Relaxed structures: NiMoO3

Biaxial strain was applied to NiMoO3 in the (0001) plane. Positive strain is tensile. The atoms and the rest of the lattice relaxed, so that the only stress is the imposed one.

NiMoO3 (R-3), spin-polarized, relaxed in r2SCAN+rVV10:
{"group": "R-3", "cell": {"a": 4.85, "c": 14.842}, "sites": [["Mo", "6c", 0, 0, 0.3425], ["Ni", "6c", 0, 0, 0.1544], ["O", "18f", 0.0034, 0.6812, 0.7501]]}

NiMoO3 (R-3), spin-polarized, relaxed in HSE06:
{"group": "R-3", "cell": {"a": 4.857, "c": 14.959}, "sites": [["Mo", "6c", 0, 0, 0.3417], ["Ni", "6c", 0, 0, 0.1535], ["O", "18f", 0.0011, 0.6814, 0.7486]]}

NiMoO3 (R-3), -2% biaxial strain in the (0001) plane, spin-polarized, relaxed in r2SCAN:
{"group": "R-3", "cell": {"a": 4.768, "c": 15.143}, "sites": [["Mo", "6c", 0, 0, 0.3417], ["Ni", "6c", 0, 0, 0.1555], ["O", "18f", 0.0039, 0.6809, 0.75]]}

NiMoO3 (R-3), -2% biaxial strain in the (0001) plane, spin-polarized, relaxed in PBEsol:
{"group": "R-3", "cell": {"a": 4.729, "c": 15.011}, "sites": [["Mo", "6c", 0, 0, 0.3417], ["Ni", "6c", 0, 0, 0.156], ["O", "18f", 0.0051, 0.3249, 0.7505]]}

NiMoO3 (R-3), -2% biaxial strain in the (0001) plane, spin-polarized, relaxed in r2SCAN+rVV10:
{"group": "R-3", "cell": {"a": 4.752, "c": 15.111}, "sites": [["Mo", "6c", 0, 0, 0.3417], ["Ni", "6c", 0, 0, 0.1559], ["O", "18f", 0.0044, 0.3237, 0.7502]]}

NiMoO3 (R-3), -2% biaxial strain in the (0001) plane, spin-polarized, relaxed in HSE06:
{"group": "R-3", "cell": {"a": 4.761, "c": 15.208}, "sites": [["Mo", "6c", 0, 0, 0.3411], ["Ni", "6c", 0, 0, 0.1552], ["O", "18f", 0.0025, 0.3219, 0.7486]]}

NiMoO3 (R-3), -1% biaxial strain in the (0001) plane, spin-polarized, relaxed in r2SCAN:
{"group": "R-3", "cell": {"a": 4.816, "c": 15.012}, "sites": [["Mo", "6c", 0, 0, 0.3421], ["Ni", "6c", 0, 0, 0.1548], ["O", "18f", 0.0034, 0.3223, 0.7499]]}

NiMoO3 (R-3), -1% biaxial strain in the (0001) plane, spin-polarized, relaxed in PBEsol:
{"group": "R-3", "cell": {"a": 4.777, "c": 14.87}, "sites": [["Mo", "6c", 0, 0, 0.3419], ["Ni", "6c", 0, 0, 0.1554], ["O", "18f", 0.0045, 0.6802, 0.7504]]}

NiMoO3 (R-3), -1% biaxial strain in the (0001) plane, spin-polarized, relaxed in r2SCAN+rVV10:
{"group": "R-3", "cell": {"a": 4.801, "c": 14.979}, "sites": [["Mo", "6c", 0, 0, 0.3421], ["Ni", "6c", 0, 0, 0.1552], ["O", "18f", 0.0039, 0.323, 0.7502]]}

NiMoO3 (R-3), -1% biaxial strain in the (0001) plane, spin-polarized, relaxed in HSE06:
{"group": "R-3", "cell": {"a": 4.809, "c": 15.084}, "sites": [["Mo", "6c", 0, 0, 0.3414], ["Ni", "6c", 0, 0, 0.1544], ["O", "18f", 0.0018, 0.681, 0.7486]]}

NiMoO3 (R-3), +1% biaxial strain in the (0001) plane, spin-polarized, relaxed in r2SCAN:
{"group": "R-3", "cell": {"a": 4.914, "c": 14.74}, "sites": [["Mo", "6c", 0, 0, 0.343], ["Ni", "6c", 0, 0, 0.1532], ["O", "18f", 0.0022, 0.6816, 0.7497]]}

NiMoO3 (R-3), +1% biaxial strain in the (0001) plane, spin-polarized, relaxed in PBEsol:
{"group": "R-3", "cell": {"a": 4.874, "c": 14.573}, "sites": [["Mo", "6c", 0, 0, 0.3426], ["Ni", "6c", 0, 0, 0.1541], ["O", "18f", 0.0031, 0.3233, 0.7501]]}

NiMoO3 (R-3), +1% biaxial strain in the (0001) plane, spin-polarized, relaxed in r2SCAN+rVV10:
{"group": "R-3", "cell": {"a": 4.898, "c": 14.703}, "sites": [["Mo", "6c", 0, 0, 0.343], ["Ni", "6c", 0, 0, 0.1536], ["O", "18f", 0.0027, 0.3213, 0.75]]}

NiMoO3 (R-3), +2% biaxial strain in the (0001) plane, spin-polarized, relaxed in r2SCAN:
{"group": "R-3", "cell": {"a": 4.962, "c": 14.596}, "sites": [["Mo", "6c", 0, 0, 0.3436], ["Ni", "6c", 0, 0, 0.1524], ["O", "18f", 0.0013, 0.3194, 0.7496]]}

NiMoO3 (R-3), +2% biaxial strain in the (0001) plane, spin-polarized, relaxed in PBEsol:
{"group": "R-3", "cell": {"a": 4.922, "c": 14.418}, "sites": [["Mo", "6c", 0, 0, 0.343], ["Ni", "6c", 0, 0, 0.1534], ["O", "18f", 0.0023, 0.6795, 0.7499]]}

NiMoO3 (R-3), +2% biaxial strain in the (0001) plane, spin-polarized, relaxed in r2SCAN+rVV10:
{"group": "R-3", "cell": {"a": 4.946, "c": 14.557}, "sites": [["Mo", "6c", 0, 0, 0.3435], ["Ni", "6c", 0, 0, 0.1528], ["O", "18f", 0.0019, 0.3202, 0.7499]]}

NiMoO3 (R-3), +2% biaxial strain in the (0001) plane, other dimensions held, spin-polarized, relaxed in r2SCAN:
{"group": "R-3", "cell": {"a": 4.962, "c": 14.879}, "sites": [["Mo", "6c", 0, 0, 0.343], ["Ni", "6c", 0, 0, 0.1521], ["O", "18f", 0.0007, 0.3187, 0.749]]}

NiMoO3 (R-3), +2% biaxial strain in the (0001) plane, other dimensions held, spin-polarized, relaxed in PBEsol:
{"group": "R-3", "cell": {"a": 4.922, "c": 14.724}, "sites": [["Mo", "6c", 0, 0, 0.3425], ["Ni", "6c", 0, 0, 0.1529], ["O", "18f", 0.0017, 0.68, 0.7492]]}

NiMoO3 (R-3), +2% biaxial strain in the (0001) plane, other dimensions held, spin-polarized, relaxed in r2SCAN+rVV10:
{"group": "R-3", "cell": {"a": 4.946, "c": 14.845}, "sites": [["Mo", "6c", 0, 0, 0.343], ["Ni", "6c", 0, 0, 0.1526], ["O", "18f", 0.0014, 0.3194, 0.7493]]}
